Relaxed structures: Sc4AlN5

In Sc4AlN5, every Sc atom was replaced by Ti, Ga, Y or In. Each began in the structure of Sc4AlN5, and the atoms and the lattice relaxed within its symmetry.

In4AlN5 (R-3m), held on the lattice of Sc4AlN5, relaxed in PBEsol (VASP):
{"group": "R-3m", "cell": {"a": 3.113, "c": 37.955}, "sites": [["Al", "3a", 0, 0, 0], ["In", "6c", 0, 0, 0.2012], ["In", "6c", 0, 0, 0.3963], ["N", "3b", 0, 0, 0.5], ["N", "6c", 0, 0, 0.0976], ["N", "6c", 0, 0, 0.306]]}
